Computed properties of SnGeSi2Te8 (P3)

This crystal was modelled from SnGeSi2O8 (P3; itself made from SiO2 by substitution) by replacing O by Te.

VASP relaxed the cell in r2SCAN, with PBE PAW potentials (Si, Ge_d, Sn_d, Te), a 520 eV cutoff, Gaussian smearing of 0.1 eV. That geometry also served for revTPSS (VASP). A copy was also relaxed with PBE (VASP) and the machine-learned potential MACE-MPA-0.

Computing times, on virtual CPUs of a shared server
Method | k-points | One run
r2SCAN (VASP) | 5×5×3 | not given
r2SCAN (GPAW) | 5×5×3 | 9.5 min on 8 CPUs
PBE (VASP) | 5×5×3 | not given
revTPSS (VASP) | 5×5×3 | not given
MACE-MPA-0 | n/a | under 1 s on 1 CPU
One run is the wall time to compute the 12-atom cell from scratch, at fixed geometry with those k-points, plus any analysis of its bands, orbitals and charges, which differs between methods.

A machine-learned potential finds that this structure, once disturbed, distorts and gains at least 192 meV per atom. The density of states is a broadened average over interpolated bands, and can be 20% or more from the value at the Fermi level itself.

The crystal is trigonal (P3). Its primitive cell in extended XYZ format, in Å:
12
Lattice="7.0589 0 0 -3.5294 6.1132 0 0 0 13.8168" pbc="T T T"
Te -1.016 5.968 13.748
Te 1.161 5.777 7.014
Te -2.054 4.23 7.014
Te -1.131 2.249 13.748
Te 0.893 2.219 7.014
Te 0 0 10.324
Te 3.529 2.038 3.261
Te 2.147 4.009 13.748
Si 0 0 7.834
Si 3.529 2.038 0.785
Ge 0 0 13.028
Sn 3.529 2.038 6.107

Method | Formation energy (eV/atom) | Volume per atom (Å³) | Density of states within 0.4 eV of E_F (states/eV per atom)
r2SCAN | 0.207 | 49.69 | 0.57
PBE | 0.192 | 51.06 | 0.77
MACE-MPA-0 | 0.091 | 50.50 | n/a
revTPSS | n/a | n/a | 0.62

It has no band gap in r2SCAN, and the states at the Fermi level are mainly Te p.

At 0 K, MACE-MPA-0 finds it unstable, with imaginary vibration at the zone centre (down to 52i cm⁻¹). In r2SCAN it is unstable against its elements.